Crystal record: Pd7PbAs2 (I4/mmm)

Pd7PbAs2 was derived from Pd7BiAs2 (I4/mmm) by replacing Bi by Pb.

The geometry is from r2SCAN (VASP, 450 eV cutoff) under symmetry constraints. Values from PBEsol (VASP), the machine-learned potential PET-OMat-S and r2SCAN-L (VASP) follow a separate relaxation.

Computing times, on virtual CPUs of a shared Intel Xeon server
Method | k-points | One run
r2SCAN (VASP) | 8×8×8 | 4.8 min on 2 CPUs
PBEsol (VASP) | 8×8×8 | 3.4 min on 2 CPUs
r2SCAN+SOC (VASP) | 8×8×8 | 4.9 min on 16 CPUs
r2SCAN-L (VASP) | 8×8×8 | 3.4 min on 2 CPUs
PET-OMat-S | n/a | under 1 s on 1 CPU
One run is the wall time to compute the 10-atom cell from scratch, at fixed geometry with those k-points, plus any analysis of its bands, orbitals and charges, which differs between methods.

Optical values are for the mean permittivity over polarisations, from direct transitions, broadened by 0.1 eV or more, and lack excitons, local fields and phonons. They have a k-mesh of their own (12×12×12), which can leave them a few per cent off. Free electrons have Gaussian fillings of 0.2 eV here, and an assumed damping of 0.1 eV. In tests on known metals, the reflectance of orange or red light was typically 5 points off, but up to 30 in coloured ones such as copper and gold. In tests on known crystals, the index and extinction at 193 nm were typically 0.1 off, and at times 0.6. r2SCAN-L is an orbital-free form of r2SCAN, which takes the density's Laplacian in place of the kinetic energy density.

The crystal is tetragonal (I4/mmm). Its primitive cell in fractional coordinates:
a, b, c = 4.075, 4.075, 10.547 Å; α, β, γ = 78.86°, 78.86°, 90°
As 0.1742 0.1742 0.6516
As 0.8258 0.8258 0.3484
Pd 0 0 0
Pd 0.75 0.25 0.5
Pd 0.25 0.75 0.5
Pd 0.6037 0.1037 0.7925
Pd 0.3963 0.8963 0.2075
Pd 0.1037 0.6037 0.7925
Pd 0.8963 0.3963 0.2075
Pb 0.5 0.5 0

Formation energy (eV/atom): r2SCAN gives −0.366, PBEsol gives −0.346, PET-OMat-S gives −0.343, r2SCAN-L gives −0.313
Volume per atom (Å³): r2SCAN gives 16.85, PBEsol gives 16.42, PET-OMat-S gives 17.26, r2SCAN-L gives 17.22
Reflectance at 589 nm (%): r2SCAN gives 58.7, PBEsol gives 58.4, r2SCAN-L gives 57.7
Refractive index at 589 nm: r2SCAN gives 2.42, PBEsol gives 2.51, r2SCAN-L gives 2.42
Extinction coefficient at 193 nm: r2SCAN gives 1.52, PBEsol gives 1.63, r2SCAN-L gives 1.66
Bulk modulus (GPa): PET-OMat-S gives 127

It has no band gap in r2SCAN.

At 0 K, PBEsol finds no imaginary vibration at the zone centre.